Relaxed structures: Ru

The crystal structure of Ru was changed from fcc to hcp or bcc. The composition was held, and the atoms and the lattice relaxed within each structure's symmetry.

Ru (Im-3m), unstable to distortion according to a learned potential, relaxed in LDA (ABINIT):
{"group": "Im-3m", "cell": {"a": 3.002}, "sites": [["Ru", "2a", 0, 0, 0]]}
